Relaxed structures: TaWS2Se2

The amount of As in strained TaWS2Se2 was varied, by putting it in place of one S atom (next to 3 W) in cells of 24 and 12 atoms. In each cell the atoms and the lattice normal to the strained plane relaxed.

TaWS2Se2 (P3m1), under -2.4% of biaxial strain in the (0001) plane, relaxed in PBE+D3(BJ) (VASP):
{"group": "P3m1", "cell": {"a": 3.211, "c": 12.438}, "sites": [["S", "1a", 0, 0, 0.1167], ["S", "1b", "1/3", "2/3", 0.6224], ["Se", "1a", 0, 0, 0.3864], ["Se", "1b", "1/3", "2/3", 0.8847], ["Ta", "1b", "1/3", "2/3", 0.2437], ["W", "1a", 0, 0, 0.7461]]}

As substituting for S (next to 3 W) in TaWS2Se2 (P3m1), under -2.4% of biaxial strain in the (0001) plane, 12.5% As, relaxed in PBE+D3(BJ) (VASP):
{"group": "P3m1", "cell": {"a": 6.422, "c": 12.351}, "sites": [["As", "1c", "2/3", "1/3", 0.6059], ["S", "1a", 0, 0, 0.1174], ["S", "3d", 0.0003, 0.5002, 0.1167], ["S", "3d", 0.1669, 0.3338, 0.6225], ["Se", "1a", 0, 0, 0.3885], ["Se", "1c", "2/3", "1/3", 0.8839], ["Se", "3d", 0.166, 0.332, 0.8861], ["Se", "3d", 0.5007, 0.0013, 0.3886], ["Ta", "1c", "2/3", "1/3", 0.2441], ["Ta", "3d", 0.1669, 0.3338, 0.2449], ["W", "1a", 0, 0, 0.7461], ["W", "3d", 0.001, 0.5005, 0.7459]]}

As substituting for S (next to 3 W) in TaWS2Se2 (P3m1), under -2.4% of biaxial strain in the (0001) plane, 25% As, relaxed in PBE+D3(BJ) (VASP):
12
Lattice="-3.2108 0 0 1.6054 -2.7806 0 0 0 24.9805" pbc="T T T"
S -1.605 -0.927 1.441
Ta 0 0 3.023
Se -1.605 -0.927 4.803
As 0 0 7.553
W -1.605 -0.927 9.388
Se 0 0 11.109
S -1.605 -0.927 13.984
Ta 0 0 15.563
Se -1.605 -0.927 17.341
S 0 0 20.292
W -1.605 -0.927 21.833
Se 0 0 23.555
